Relaxed structures: MgPb3Sn2Te6

In MgPb3Sn2Te6, every Mg atom was replaced by Be, Zn or Hg. Each began in the structure of MgPb3Sn2Te6, and the atoms and the lattice relaxed within its symmetry.

MgPb3Sn2Te6 (C2/m), relaxed in PBEsol:
{"group": "C2/m", "cell": {"a": 19.463, "b": 4.46, "c": 8.94, "beta": 103.73}, "sites": [["Mg", "2c", 0, 0, 0.5], ["Pb", "2a", 0, 0, 0], ["Pb", "4i", 0.1674, 0.5, 0.3342], ["Sn", "4i", 0.1649, 0.5, 0.8313], ["Te", "4i", 0.0003, 0.5, 0.7317], ["Te", "4i", 0.1584, 0, 0.5847], ["Te", "4i", 0.1688, 0, 0.0793]]}
